Computed properties of Pt6PdSi2 (P-62m)

This crystal was built from Pt6GeSi2 (P-62m; itself made from Pt2Si by substitution) by replacing Ge by Pd.

VASP relaxed the cell in PBEsol, with PBE PAW potentials (Si, Pd, Pt), a 500 eV cutoff, Gaussian smearing of 0.1 eV.

Computing times, on virtual CPUs of a shared server
Method | k-points | One run
PBEsol (VASP) | 5×5×9 | 70 s on 1 CPU
One run is the wall time to compute the 9-atom cell from scratch, at fixed geometry with those k-points, plus any analysis of its bands, orbitals and charges, which differs between methods.

A machine-learned potential finds that this structure, once disturbed, distorts and gains at least 69 meV per atom. The density of states is a broadened average over interpolated bands, and can be 20% or more from the value at the Fermi level itself.

The crystal is hexagonal, P-62m (No. 189), with a = 6.630 Å, c = 3.533 Å. Its sites are Si 2c (1/3, 2/3, 0); Pd 1b (0, 0, 1/2); Pt 3g (0, 0.6011, 1/2), 3f (0, 0.2903, 0).

Property | PBEsol
Formation energy (eV/atom) | −0.287
Volume per atom (Å³) | 14.94
Density of states at E_F (states/eV per atom) | 0.73

It has no band gap in PBEsol, and the states at the Fermi level are mainly Pt d. The machine-learned potential PET-OMAD-S has no result, as it relaxes the crystal to another structure.